Relaxed structures from a DFT study of La on Zn's site in ZnTe (F-43m)

They can include metastable forms and reference structures, such as a clean host or a free molecule. Learned potentials proposed many of the starting structures, and made any amorphous part.

A periodic cell (LaTe27Zn26, charge +1), relaxed in r2SCAN+rVV10:
54
Lattice="9.1221 0 -9.1221 0 9.1221 -9.1221 9.1221 9.1221 0" pbc="T T T"
Zn 15.08 15.099 -18.047
Te 10.332 10.35 -17.032
Te 13.534 13.531 -16.718
Te 16.52 16.536 -16.33
Zn 11.988 9.152 -15.377
Zn 9.124 11.994 -15.373
Zn 15.198 12.169 -15.203
Zn 9.22 6.031 -15.043
Te 13.542 10.648 -13.824
Te 10.648 13.535 -13.829
Te 16.708 13.671 -13.678
Te 13.678 16.702 -13.685
Te 10.688 7.641 -13.62
Te 7.642 10.691 -13.609
Zn 15.095 9.321 -12.271
Zn 9.321 15.103 -12.286
Zn 9.226 3.194 -12.209
Zn 12.162 12.17 -12.169
Zn 6.096 6.1 -12.148
Zn 12.238 6.149 -12.102
Zn 9.14 9.142 -12.108
Zn 6.147 12.261 -12.097
Te 16.552 10.993 -10.812
Te 11.028 16.54 -10.839
Te 13.687 13.673 -10.658
Te 10.692 4.62 -10.603
Te 7.609 7.603 -10.634
Te 13.787 7.674 -10.558
Te 4.636 10.691 -10.603
Te 10.668 10.666 -10.607
Te 7.691 13.796 -10.553
Zn 9.139 6.132 -9.104
Zn 6.136 9.143 -9.102
Zn 12.191 9.196 -9.053
Zn 2.869 11.99 -9.12
Zn 9.195 12.195 -9.051
Zn 6.033 3.196 -9.017
Zn 3.202 6.034 -9.023
Te 7.64 4.621 -7.551
Te 4.625 7.641 -7.553
Te 10.665 7.634 -7.58
Te 7.64 10.666 -7.575
Te 13.715 10.701 -7.543
Te 10.7 13.726 -7.546
Zn 12.155 6.074 -6.089
Zn 9.194 9.196 -6.051
Zn 3.105 3.115 -6.016
Zn 6.143 6.15 -6.003
Zn 6.014 0.12 -5.912
Te 4.625 4.627 -4.496
Te 7.686 7.676 -4.456
Te 10.702 10.7 -4.525
Zn 3.207 0.119 -3.103
La 8.274 8.228 -0.854

A periodic cell (LaTe27Zn26, charge -1), relaxed in r2SCAN+rVV10:
54
Lattice="9.1221 0 -9.1221 0 9.1221 -9.1221 9.1221 9.1221 0" pbc="T T T"
Te 13.698 13.727 -16.729
Te 11.078 11.17 -16.373
Te 16.3 16.52 -16.401
Zn 15.204 12.221 -15.196
Zn 12.042 15.096 -15.133
Zn 18.125 15.161 -15.086
Te 10.609 7.74 -13.787
Te 10.445 13.537 -13.808
Te 7.53 10.71 -13.609
Te 16.724 13.62 -13.556
Te 13.574 16.628 -13.623
Te 13.822 10.731 -13.511
Zn 12.145 6.201 -12.233
Zn 9.06 9.204 -12.152
Zn 12.078 12.318 -12.218
Zn 6.056 6.095 -12.105
Zn 15.389 9.216 -12.045
Te 10.707 16.63 -10.923
Te 10.684 4.615 -10.7
Te 13.676 7.693 -10.678
Te 4.578 10.646 -10.69
Te 7.627 7.59 -10.631
Te 10.637 10.689 -10.642
Te 13.73 13.609 -10.617
Te 7.577 13.772 -10.647
Te 17.011 10.517 -10.457
Zn 12.206 15.228 -9.274
Zn 15.106 6.096 -9.174
Zn 6.107 9.155 -9.153
Zn 9.093 12.223 -9.154
Zn 6.258 3.023 -9.142
Zn 9.14 6.063 -9.1
Zn 12.166 9.19 -9.099
La 0.64 8.662 -8.231
Te 4.547 7.626 -7.651
Te 10.585 13.82 -7.651
Te 10.672 7.605 -7.606
Te 7.595 10.683 -7.615
Te 13.708 10.697 -7.594
Te 7.685 4.543 -7.545
Zn 8.141 1.769 -7.2
Zn 3.037 3.152 -6.157
Zn 6.105 6.086 -6.149
Zn 9.129 9.132 -6.123
Zn 3.293 9.31 -6.03
Zn 5.896 0.079 -5.834
Te 10.654 10.701 -4.652
Te 4.537 4.636 -4.591
Te 7.579 7.641 -4.605
Zn 9.109 6.005 -3.214
Zn 3.057 0.079 -3.132
Zn 0.036 2.968 -2.977
Zn 6.052 3.126 -3.025
Zn 3.173 3.126 -0.109

A periodic cell (LaTe27Zn26, charge -1, atomic moments summing to 1.1 μB), relaxed in r2SCAN+rVV10:
54
Lattice="9.1221 0 -9.1221 0 9.1221 -9.1221 9.1221 9.1221 0" pbc="T T T"
Zn 15.287 15.283 -18.174
Zn 12.17 12.185 -17.977
Te 16.894 16.847 -16.914
Te 13.753 13.703 -16.701
Te 10.512 10.608 -16.469
Zn 18.171 15.302 -15.304
Zn 15.332 18.159 -15.335
Zn 15.19 12.131 -15.173
Zn 12.129 15.144 -15.217
Zn 12.126 9.126 -15.127
Te 16.706 13.721 -13.753
Te 13.825 16.581 -13.833
Te 10.606 7.559 -13.66
Te 13.658 10.638 -13.658
Te 10.611 13.652 -13.681
Te 7.528 10.592 -13.648
Zn 12.372 18.037 -12.361
Zn 9.105 9.114 -12.158
Zn 17.984 12.225 -12.152
Zn 12.125 6.088 -12.127
Zn 15.129 9.13 -12.118
Zn 12.135 12.164 -12.145
Zn 15.213 15.151 -12.131
Te 10.767 16.551 -10.768
Te 4.623 10.546 -10.698
Te 10.597 4.657 -10.568
Te 7.58 7.576 -10.627
Te 13.656 7.561 -10.609
Te 10.62 10.621 -10.624
Te 7.576 13.666 -10.638
Te 13.669 13.654 -10.624
Te 16.451 10.635 -10.511
Zn 3.063 6.047 -9.096
Zn 9.045 6.09 -9.051
Zn 6.081 9.087 -9.093
Zn 12.152 9.108 -9.104
Zn 9.111 12.176 -9.112
Zn 15.076 12.178 -9.012
Te 4.517 7.613 -7.57
Te 10.621 7.572 -7.581
Te 7.596 10.621 -7.586
Te 10.63 13.672 -7.579
Te 7.533 4.56 -7.538
Te 13.636 10.59 -7.53
Zn 3.046 3.045 -6.063
Zn 9.111 9.093 -6.066
Zn 9.019 3.045 -5.977
Zn 6.044 6.121 -6.038
Te 10.72 10.55 -4.617
Te 4.529 4.569 -4.528
Te 7.571 7.616 -4.515
Zn 9.095 6.046 -3.061
Zn 6.059 3.035 -3.044
La 1.319 1.382 -1.325

A periodic cell (LaTe27Zn26, charge -3), relaxed in r2SCAN+rVV10:
54
Lattice="9.1221 0 -9.1221 0 9.1221 -9.1221 9.1221 9.1221 0" pbc="T T T"
Zn 12.361 12.353 -18.177
Zn 15.347 15.341 -18.138
Te 16.883 16.898 -16.807
Te 13.841 13.841 -16.65
Te 11.283 11.287 -16.147
Zn 9.071 6.184 -15.208
Zn 6.147 9.07 -15.207
Zn 15.089 12.085 -15.073
Zn 12.081 15.107 -15.081
Te 13.567 10.481 -13.73
Te 10.479 13.57 -13.746
Te 16.674 13.728 -13.731
Te 13.694 16.693 -13.709
Te 10.608 7.611 -13.613
Te 7.548 10.618 -13.587
Zn 12.17 12.176 -12.299
Zn 15.085 9.161 -12.197
Zn 18.14 12.239 -12.196
Zn 9.171 15.091 -12.187
Zn 12.188 18.144 -12.163
Zn 6.066 6.085 -12.123
Zn 12.137 6.114 -12.137
Zn 9.103 9.123 -12.107
Zn 6.064 12.151 -12.097
Te 16.482 10.809 -10.792
Te 13.675 13.635 -10.679
Te 10.799 16.466 -10.739
Te 10.636 4.53 -10.615
Te 7.605 7.576 -10.586
Te 13.687 7.591 -10.583
Te 4.531 10.608 -10.594
Te 10.652 10.672 -10.62
Te 7.587 13.686 -10.584
Zn 3.219 6.061 -9.063
Zn 12.183 9.179 -9.089
Zn 9.16 12.203 -9.074
Zn 6.11 3.198 -9.044
Zn 9.114 6.07 -9.042
Zn 6.105 9.106 -9.049
Te 10.674 7.61 -7.558
Te 7.669 4.574 -7.474
Te 4.628 7.614 -7.52
Te 7.612 10.674 -7.548
Te 13.717 10.674 -7.547
Te 10.679 13.723 -7.543
Zn 1.986 8.393 -7.087
Zn 8.407 1.93 -7
Zn 6.157 6.131 -6.051
Zn 3.06 3.064 -6.018
Zn 9.114 9.117 -6.036
Te 4.582 4.592 -4.506
Te 7.629 7.621 -4.451
Te 10.641 10.643 -4.488
La 0.76 0.792 -0.104

A periodic cell (LaTe27Zn26, charge -2, atomic moments summing to 0.6 μB), relaxed in r2SCAN+rVV10:
54
Lattice="9.1221 0 -9.1221 0 9.1221 -9.1221 9.1221 9.1221 0" pbc="T T T"
Te 13.713 13.744 -16.746
Te 10.95 11.387 -16.506
Te 16.373 16.54 -16.458
Zn 12.228 9.406 -15.256
Zn 15.175 12.209 -15.208
Zn 12.051 15.089 -15.134
Zn 5.95 9.163 -14.986
Zn 18.094 15.165 -15.046
Te 10.455 13.557 -13.774
Te 10.518 7.744 -13.714
Te 7.531 10.71 -13.609
Te 13.748 10.7 -13.585
Te 16.705 13.581 -13.559
Te 13.597 16.615 -13.625
Zn 12.118 6.234 -12.26
Zn 12.088 12.303 -12.214
Zn 6.054 6.057 -12.095
Zn 8.992 9.185 -12.106
Zn 15.362 9.251 -12.068
Te 10.722 16.644 -10.869
Te 10.681 4.641 -10.735
Te 13.666 7.701 -10.688
Te 4.597 10.649 -10.706
Te 7.572 13.776 -10.653
Te 7.604 7.557 -10.599
Te 10.62 10.687 -10.639
Te 13.758 13.554 -10.596
Te 17.025 10.474 -10.458
Zn 12.266 15.219 -9.279
Zn 15.119 6.125 -9.175
Zn 6.11 9.146 -9.152
Zn 6.317 2.974 -9.1
Zn 9.134 6.029 -9.08
Zn 12.162 9.194 -9.101
Zn 9.096 12.239 -9.148
La 0.891 8.57 -8.009
Te 4.558 7.657 -7.668
Te 10.672 7.598 -7.606
Te 7.598 10.685 -7.615
Te 13.708 10.681 -7.579
Te 10.592 13.83 -7.636
Te 7.704 4.524 -7.504
Zn 8.15 1.667 -7.243
Zn 3.04 3.15 -6.151
Zn 6.104 6.106 -6.194
Zn 9.13 9.132 -6.115
Te 4.533 4.666 -4.604
Te 7.575 7.644 -4.603
Te 10.661 10.694 -4.641
Zn 9.129 6.043 -3.182
Zn 12.187 9.178 -3.124
Zn 0.024 2.951 -2.958
Zn 6.05 3.133 -3.049
Zn 3.2 3.171 -0.173

A periodic cell (LaTe27Zn26, atomic moments summing to 0.6 μB), relaxed in r2SCAN+rVV10:
54
Lattice="9.1221 0 -9.1221 0 9.1221 -9.1221 9.1221 9.1221 0" pbc="T T T"
Zn 12.005 11.993 -18.199
Zn 15.034 15.102 -18.009
Te 10.372 10.368 -16.993
Te 13.564 13.504 -16.677
Te 16.581 16.599 -16.446
Zn 9.166 11.995 -15.36
Zn 12.022 9.213 -15.344
Zn 12.18 15.176 -15.186
Zn 9.191 6.088 -15.084
Zn 6.037 9.188 -15.082
Te 13.608 10.631 -13.758
Te 10.688 13.506 -13.802
Te 16.722 13.694 -13.687
Te 13.687 16.7 -13.676
Te 10.693 7.652 -13.631
Te 7.628 10.679 -13.632
Zn 9.36 15.102 -12.328
Zn 9.231 3.219 -12.201
Zn 3.16 9.188 -12.203
Zn 15.169 9.347 -12.194
Zn 6.102 6.093 -12.142
Zn 12.221 6.152 -12.102
Zn 9.139 9.148 -12.12
Zn 12.193 12.144 -12.138
Zn 6.127 12.238 -12.117
Te 10.916 16.604 -10.778
Te 16.663 11.081 -10.704
Te 10.716 4.618 -10.594
Te 7.619 7.603 -10.624
Te 4.614 10.679 -10.615
Te 10.665 10.658 -10.59
Te 13.678 13.695 -10.645
Te 7.66 13.77 -10.584
Te 13.684 7.631 -10.498
Zn 3.159 6.089 -9.053
Zn 9.145 6.112 -9.098
Zn 6.125 9.149 -9.102
Zn 9.185 12.218 -9.06
Zn 6.04 3.218 -9.015
Zn 12.177 9.19 -9.01
Te 10.681 7.606 -7.562
Te 7.657 10.659 -7.576
Te 7.649 4.617 -7.529
Te 4.614 7.653 -7.55
Te 13.718 10.708 -7.537
Te 10.695 13.743 -7.55
Zn 9.235 9.189 -6.065
Zn 3.101 3.125 -6.021
Zn 6.142 6.154 -6.021
Zn 6.107 12.143 -6.05
Te 7.747 7.632 -4.555
Te 4.62 4.642 -4.502
Te 10.709 10.708 -4.525
La 7.93 8.08 -1.189

A periodic cell (LaTe27Zn26, charge +1), relaxed in r2SCAN+rVV10:
54
Lattice="9.1221 0 -9.1221 0 9.1221 -9.1221 9.1221 9.1221 0" pbc="T T T"
Te 13.688 13.684 -16.726
Te 10.817 10.988 -16.576
Te 16.376 16.549 -16.539
Zn 12.286 9.332 -15.113
Zn 18.084 15.113 -15.078
Te 10.58 7.689 -13.802
Te 7.567 10.7 -13.723
Te 10.674 13.687 -13.706
Te 13.692 16.719 -13.698
Te 13.84 10.659 -13.561
Te 16.737 13.542 -13.551
Zn 6.105 6.098 -12.175
Zn 12.134 6.163 -12.246
Zn 9.085 9.198 -12.195
Zn 12.185 12.188 -12.18
Zn 15.401 9.177 -11.99
Te 10.861 16.541 -11.036
Te 10.622 4.629 -10.706
Te 7.599 7.64 -10.677
Te 13.645 7.655 -10.695
Te 4.55 10.71 -10.707
Te 10.629 10.678 -10.681
Te 13.845 13.551 -10.656
Te 7.571 13.735 -10.703
Te 17.078 10.331 -10.314
Zn 12.313 15.114 -9.307
Zn 6.073 9.196 -9.198
Zn 9.082 12.204 -9.194
Zn 6.284 2.879 -9.145
Zn 9.123 6.135 -9.147
Zn 12.139 9.162 -9.146
La 0.878 8.222 -8.268
Te 4.469 7.689 -7.694
Te 7.593 10.672 -7.654
Te 13.636 10.709 -7.651
Te 10.57 13.809 -7.696
Te 7.564 4.629 -7.648
Te 10.643 7.624 -7.631
Zn 2.994 3.148 -6.144
Zn 12.158 6.116 -6.118
Zn 6.016 6.164 -6.144
Zn 9.113 9.149 -6.141
Zn 6.101 12.182 -6.1
Zn 5.945 0.128 -6.037
Zn 9.032 3.196 -6.045
Te 4.52 4.631 -4.626
Te 7.568 7.652 -4.626
Te 10.611 10.698 -4.64
Zn 3.116 0.134 -3.205
Zn 9.043 6.048 -3.207
Zn 6.047 3.119 -3.104
Zn 0.008 2.876 -2.867
Zn 3.101 3.2 -0.116
Zn 5.952 6.048 -0.108

A periodic cell (LaTe27Zn26, charge -1), relaxed in r2SCAN+rVV10:
54
Lattice="9.1221 0 -9.1221 0 9.1221 -9.1221 9.1221 9.1221 0" pbc="T T T"
Zn 11.997 11.982 -18.208
Zn 15.016 15.068 -17.964
Te 10.362 10.362 -17.011
Te 13.582 13.442 -16.663
Te 16.627 16.646 -16.577
Zn 12.008 9.249 -15.361
Zn 9.163 11.983 -15.378
Zn 12.199 15.122 -15.179
Zn 9.152 6.126 -15.14
Zn 6.059 9.136 -15.133
Te 13.573 10.669 -13.791
Te 10.717 13.439 -13.798
Te 10.681 7.658 -13.66
Te 7.614 10.66 -13.652
Te 16.739 13.713 -13.695
Te 13.692 16.686 -13.682
Zn 9.42 15.064 -12.362
Zn 15.08 9.262 -12.292
Zn 9.201 3.199 -12.176
Zn 3.119 9.131 -12.185
Zn 6.109 6.09 -12.139
Zn 12.196 6.175 -12.102
Zn 9.142 9.15 -12.134
Zn 12.225 12.134 -12.109
Te 10.789 16.648 -10.74
Te 10.716 4.608 -10.608
Te 7.63 7.6 -10.616
Te 10.674 10.646 -10.582
Te 4.599 10.656 -10.633
Te 16.723 11.054 -10.646
Te 7.655 13.737 -10.599
Te 13.676 13.716 -10.627
Te 13.583 7.528 -10.367
Zn 3.106 6.129 -9.093
Zn 9.158 6.087 -9.089
Zn 6.119 9.149 -9.101
Zn 9.185 12.216 -9.064
Zn 6.07 3.199 -9.045
Zn 12.165 9.186 -8.973
Te 10.703 7.569 -7.551
Te 4.589 7.659 -7.563
Te 7.671 10.644 -7.571
Te 10.69 13.75 -7.557
Te 7.638 4.61 -7.531
Te 13.725 10.715 -7.536
Zn 9.287 9.187 -6.084
Zn 3.104 3.138 -6.02
Zn 6.149 6.178 -6.045
Zn 6.136 12.128 -6.023
Te 7.893 7.528 -4.662
Te 4.615 4.673 -4.508
Te 10.716 10.716 -4.516
Zn 6.11 3.108 -3.014
La 7.704 8.012 -1.436

A periodic cell (LaTe27Zn26, charge -1), relaxed in r2SCAN+rVV10:
54
Lattice="9.1221 0 -9.1221 0 9.1221 -9.1221 9.1221 9.1221 0" pbc="T T T"
La 8.782 9.661 -17.341
Te 13.715 13.652 -16.727
Te 16.455 16.31 -16.412
Te 11.173 11.048 -16.225
Zn 12.197 15.18 -15.2
Zn 15.121 12.055 -15.105
Zn 15.107 18.161 -15.113
Zn 9.209 5.992 -15.008
Te 13.604 10.439 -13.761
Te 7.68 10.611 -13.784
Te 10.688 7.577 -13.583
Te 16.679 13.591 -13.641
Te 13.605 16.714 -13.575
Te 10.703 13.801 -13.512
Zn 12.286 12.058 -12.241
Zn 6.1 6.056 -12.144
Zn 9.154 9.102 -12.142
Zn 9.196 15.367 -12.041
Te 16.677 10.705 -10.837
Te 10.647 4.549 -10.65
Te 4.597 10.662 -10.683
Te 7.659 13.666 -10.676
Te 13.639 13.688 -10.674
Te 7.596 7.609 -10.645
Te 13.738 7.58 -10.639
Te 10.666 10.652 -10.639
Te 10.547 16.95 -10.47
Zn 15.219 12.198 -9.251
Zn 3.055 6.181 -9.197
Zn 12.183 9.105 -9.15
Zn 6.042 15.089 -9.188
Zn 9.143 6.107 -9.144
Zn 6.077 9.134 -9.118
Zn 9.155 12.174 -9.093
Te 13.768 10.609 -7.65
Te 7.614 4.548 -7.641
Te 4.582 7.616 -7.61
Te 10.673 7.586 -7.602
Te 7.604 10.652 -7.602
Te 10.683 13.717 -7.609
Zn 1.902 8.105 -7.193
Zn 3.106 3.057 -6.146
Zn 6.088 6.108 -6.115
Zn 9.126 9.13 -6.101
Zn 9.239 3.283 -6.016
Te 4.596 4.557 -4.584
Te 7.637 7.583 -4.572
Te 10.692 10.653 -4.626
Zn 6.136 3.039 -3.101
Zn 0.065 3.064 -3.108
Zn 6.048 9.132 -3.135
Zn 2.965 0.024 -2.98
Zn 3.076 6.066 -3.009
Zn 3.066 3.084 -0.045

A periodic cell (LaTe64Zn63, charge +1), relaxed in r2SCAN+rVV10:
128
Lattice="-12.1628 0 12.1628 0 12.1628 12.1628 -12.1628 12.1628 0" pbc="T T T"
Zn -6.082 6.071 0.011
Zn -3.162 3.18 0.057
Zn -8.978 8.998 0.053
Zn -0.007 2.862 2.863
Zn -9.298 12.164 2.863
Zn -6.097 3.065 3.061
Zn -9.1 6.073 3.061
Zn -3.045 6.098 3.05
Zn -3.169 0.061 3.186
Zn -12.11 9 3.181
Te -4.557 4.57 4.571
Te -7.59 7.605 4.572
Te -10.639 10.637 4.571
Te -13.688 13.687 4.576
Zn -0.033 5.969 5.968
Zn -6.192 12.13 5.97
Zn -9.167 15.16 6.012
Zn -6.085 0.013 6.076
Zn -9.099 3.065 6.065
Zn -3.045 3.056 6.099
Zn -12.15 6.071 6.08
Zn -6.068 6.095 6.093
Zn -9.115 9.118 6.094
Zn -12.185 12.142 6.086
Te -7.59 4.571 7.605
Te -10.647 7.597 7.599
Te -4.54 7.622 7.622
Te -13.704 10.618 7.592
Te -7.598 10.638 7.617
Te -16.725 13.678 7.6
Te -10.657 13.667 7.593
Te -13.684 16.731 7.623
Zn -8.975 0.061 8.992
Zn -12.104 3.179 9.001
Zn -6.061 3.057 9.117
Zn -9.111 6.099 9.117
Zn -3.02 6.122 9.14
Zn -12.178 9.113 9.114
Zn -6.052 9.14 9.136
Zn -15.211 12.149 9.113
Zn -9.139 12.161 9.122
Zn -12.165 15.188 9.122
Zn -6.135 15.203 9.095
Zn -9.12 18.192 9.096
Te -10.635 4.57 10.637
Te -13.703 7.587 10.621
Te -7.595 7.617 10.641
Te -16.731 10.618 10.62
Te -10.656 10.632 10.633
Te -19.748 13.688 10.636
Te -13.691 13.668 10.633
Te -7.608 13.673 10.642
Te -16.7 16.733 10.64
Te -10.65 16.716 10.641
Te -4.481 10.681 10.684
Te -13.636 19.849 10.689
La -0.876 11.264 11.288
Zn -6.194 5.968 12.128
Zn -12.183 6.085 12.142
Zn -15.211 9.113 12.147
Zn -18.238 12.141 12.139
Zn -9.299 2.861 12.154
Zn -9.139 9.124 12.159
Zn -12.171 12.155 12.153
Zn -6.087 12.188 12.187
Zn -15.202 15.188 12.159
Zn -9.126 15.2 12.166
Zn -12.138 18.239 12.187
Zn -15.34 21.158 12.326
Te -23.115 13.374 13.372
Te -19.886 16.598 13.618
Te -13.687 4.569 13.689
Te -16.725 7.597 13.677
Te -10.656 7.591 13.668
Te -19.753 10.637 13.686
Te -13.692 10.632 13.668
Te -7.608 10.639 13.675
Te -16.731 13.667 13.667
Te -10.649 13.675 13.675
Te -4.573 13.701 13.703
Te -13.683 16.716 13.675
Te -7.606 16.719 13.684
Te -16.859 19.625 13.707
Te -10.623 19.755 13.701
Te -13.907 22.588 14.046
Zn -9.168 6.011 15.156
Zn -18.23 9.118 15.21
Zn -12.166 9.124 15.184
Zn -6.136 9.095 15.203
Zn -15.202 12.161 15.184
Zn -9.126 12.169 15.198
Zn -18.312 15.159 15.156
Zn -12.158 15.2 15.198
Zn -15.227 18.193 15.204
Te -19.883 13.619 16.603
Te -22.869 16.599 16.6
Te -13.683 7.617 16.729
Te -16.706 10.639 16.727
Te -10.649 10.639 16.716
Te -13.683 13.673 16.716
Te -7.604 13.683 16.72
Te -16.783 16.677 16.678
Te -10.64 16.719 16.718
Te -19.808 19.697 16.679
Te -13.72 19.685 16.756
Te -16.798 22.761 16.755
Zn -9.122 9.094 18.187
Zn -12.137 12.188 18.236
Zn -15.229 15.203 18.189
Zn -18.271 18.214 18.215
Zn -15.222 21.263 18.24
Zn -15.187 9.14 18.272
Te -16.856 13.704 19.631
Te -22.779 19.626 19.629
Te -19.808 16.677 19.702
Te -13.725 16.745 19.694
Te -16.75 19.731 19.735
Te -19.732 22.76 19.689
Te -13.639 10.681 19.843
Te -10.62 13.702 19.751
Zn -24.16 21.16 21.15
Zn -15.327 12.329 21.16
Zn -15.222 18.24 21.264
Zn -18.245 21.263 21.264
Te -13.885 14.026 22.603
Te -22.442 22.59 22.585
Te -16.794 16.746 22.761
Te -19.73 19.685 22.765

A periodic cell (LaTe64Zn63, charge -1), relaxed in r2SCAN+rVV10:
128
Lattice="-12.1628 0 12.1628 0 12.1628 12.1628 -12.1628 12.1628 0" pbc="T T T"
La -11.55 11.737 0.851
Zn -0.959 1.782 1.953
Zn -3.014 6.026 3.01
Zn -15.361 12.191 3.275
Te -7.633 7.621 4.538
Te -10.693 10.724 4.453
Te -4.579 4.561 4.559
Te -13.749 13.718 4.637
Zn -9.168 9.177 6.01
Zn -3.082 3.052 6.13
Zn -6.096 6.094 6.055
Zn -12.228 12.193 6.079
Zn -12.157 6.009 6.163
Zn -6.003 12.148 6.161
Te -7.613 4.571 7.58
Te -10.644 7.631 7.576
Te -4.584 7.609 7.587
Te -13.692 10.614 7.609
Te -7.635 10.646 7.584
Te -16.755 13.665 7.614
Te -10.652 13.678 7.591
Te -13.703 16.74 7.611
Zn -0.056 9.021 8.989
Zn -6.09 3.045 9.095
Zn -9.133 6.101 9.1
Zn -3.067 6.08 9.109
Zn -12.185 9.103 9.138
Zn -6.107 9.137 9.106
Zn -15.215 12.149 9.114
Zn -9.149 12.17 9.125
Zn -12.191 15.193 9.096
Zn -6.069 15.176 9.137
Zn -9.119 18.203 9.113
Te -10.61 4.546 10.622
Te -7.608 7.604 10.634
Te -16.718 10.608 10.638
Te -10.65 10.622 10.649
Te -4.571 10.645 10.627
Te -19.741 13.653 10.59
Te -13.698 13.671 10.639
Te -16.741 16.718 10.628
Te -10.663 16.706 10.64
Te -13.709 19.763 10.627
Te -13.667 7.556 10.663
Te -7.606 13.658 10.657
Zn -15.062 2.973 12.141
Zn -6.089 6.082 12.144
Zn -3.171 9.015 12.118
Zn -18.233 12.153 12.138
Zn -15.222 15.201 12.15
Zn -21.125 15.266 12.091
Zn -12.187 18.244 12.142
Zn -12.159 6.008 12.194
Zn -15.196 9.089 12.16
Zn -9.142 9.094 12.183
Zn -12.178 12.148 12.157
Zn -6.068 12.16 12.193
Zn -9.133 15.195 12.156
Zn -6.033 18.176 12.179
Te -19.804 10.634 13.634
Te -10.7 19.831 13.644
Te -13.626 4.494 13.736
Te -10.63 7.549 13.698
Te -16.72 7.578 13.688
Te -13.685 10.619 13.684
Te -7.606 10.619 13.685
Te -16.734 13.673 13.679
Te -10.649 13.666 13.681
Te -4.542 13.674 13.698
Te -13.694 16.72 13.678
Te -7.631 16.723 13.69
Te -19.707 16.78 13.699
Te -16.777 19.698 13.703
Te -14.113 22.553 13.954
Te -22.392 14.223 14.071
Zn -18.261 9.114 15.17
Zn -12.171 9.068 15.192
Zn -9.127 12.142 15.201
Zn -15.205 12.155 15.194
Zn -21.093 12.305 15.244
Zn -18.245 15.208 15.211
Zn -12.173 15.194 15.194
Zn -6.079 15.2 15.187
Zn -15.218 18.221 15.22
Zn -9.159 18.288 15.169
Zn -18.304 21.226 15.219
Zn -21.382 18.117 15.297
Zn -12.301 21.203 15.29
Te -13.686 7.562 16.721
Te -16.741 10.632 16.704
Te -10.642 10.602 16.709
Te -13.685 13.672 16.723
Te -7.607 13.674 16.709
Te -22.98 16.601 16.653
Te -10.657 16.738 16.699
Te -19.799 19.685 16.726
Te -16.708 16.694 16.757
Te -13.713 19.668 16.831
Te -16.851 22.717 16.822
Te -19.659 13.719 16.866
Zn -15.212 9.094 18.198
Zn -12.15 12.135 18.22
Zn -9.118 15.221 18.201
Zn -21.374 15.295 18.197
Zn -24.276 18.175 18.199
Zn -21.294 21.231 18.228
Zn -6.132 12.159 18.273
Zn -15.189 15.183 18.283
Zn -18.262 18.21 18.262
Zn -15.244 21.257 18.291
Te -13.703 10.623 19.721
Te -10.635 13.687 19.713
Te -22.799 19.686 19.73
Te -19.75 22.746 19.738
Te -16.648 13.647 19.849
Te -13.658 16.646 19.848
Te -19.764 16.673 19.779
Te -16.726 19.698 19.8
Zn -9.067 12.182 21.162
Zn -15.202 18.193 21.329
Zn -18.241 21.245 21.29
Zn -15.073 12.172 21.373
Zn -12.152 15.092 21.366
Te -22.719 22.674 22.52
Te -16.688 16.639 22.838
Te -19.718 19.675 22.806
Te -13.472 13.494 22.959
Zn -21.268 21.242 24.188
